Relaxed structures: NaS

In NaS, every Na atom was replaced by Li or K. Each began in the structure of NaS, and the atoms and the lattice relaxed within its symmetry.

NaS (P63/mmc), relaxed in PBEsol (VASP):
{"group": "P6_3/mmc", "cell": {"a": 4.461, "c": 10.07}, "sites": [["Na", "2a", 0, 0, 0], ["Na", "2c", "1/3", "2/3", 0.25], ["S", "4f", "1/3", "2/3", 0.6428]]}

KS (P63/mmc), relaxed in PBEsol (VASP):
{"group": "P6_3/mmc", "cell": {"a": 5.023, "c": 10.703}, "sites": [["K", "2a", 0, 0, 0], ["K", "2c", "1/3", "2/3", 0.25], ["S", "4f", "1/3", "2/3", 0.6502]]}
